Relaxed structures: NbTiN2

The amount of C in NbTiN2 was varied, by putting it in place of one N atom (next to 1 Nb and 3 Ti) in cells of 36, 16 and 8 atoms. In each cell the atoms and the lattice relaxed.

C substituting for N (next to 1 Nb and 3 Ti) in NbTiN2 (P3m1), 5.56% C, relaxed in PBEsol (Quantum ESPRESSO):
{"group": "R3m", "cell": {"a": 9.686, "c": 16.553}, "sites": [["C", "3a", 0, 0, 0.0452], ["N", "3a", 0, 0, 0.3398], ["N", "3a", 0, 0, 0.6821], ["N", "9b", 0.2103, 0.1052, 0.8403], ["N", "9b", 0.2136, 0.4272, 0.8405], ["N", "9b", 0.2182, 0.4364, 0.177], ["N", "18c", 0.0048, 0.3246, 0.3519], ["Nb", "3a", 0, 0, 0.1777], ["Nb", "3a", 0, 0, 0.5594], ["Nb", "3a", 0, 0, 0.9164], ["Nb", "18c", 0.0135, 0.3432, 0.5652], ["Ti", "9b", 0.2105, 0.1052, 0.3931], ["Ti", "9b", 0.2122, 0.4245, 0.7198], ["Ti", "9b", 0.218, 0.109, 0.7249]]}

C substituting for N (next to 1 Nb and 3 Ti) in NbTiN2 (P3m1), 12.5% C, relaxed in PBEsol (Quantum ESPRESSO):
{"group": "P3m1", "cell": {"a": 6.432, "c": 5.578}, "sites": [["C", "1c", "2/3", "1/3", 0.6143], ["N", "1b", "1/3", "2/3", 0.1645], ["N", "3d", 0.1643, 0.3287, 0.6146], ["N", "3d", 0.325, 0.1625, 0.1376], ["Nb", "1c", "2/3", "1/3", 0.9848], ["Nb", "3d", 0.1721, 0.3442, 0.9748], ["Ti", "1b", "1/3", "2/3", 0.516], ["Ti", "3d", 0.3287, 0.1643, 0.4865]]}

C substituting for N (next to 1 Nb and 3 Ti) in NbTiN2 (P3m1), 25% C, relaxed in PBEsol (Quantum ESPRESSO):
8
Lattice="3.2861 0 0 -1.6431 2.8458 0 0 0 10.8253" pbc="T T T"
Nb 0 1.897 0.052
C 0 1.897 2.051
Ti 1.643 0.949 2.735
N 1.643 0.949 4.674
Nb 0 1.897 5.536
N 0 1.897 7.568
Ti 1.643 0.949 8.11
N 1.643 0.949 10.085
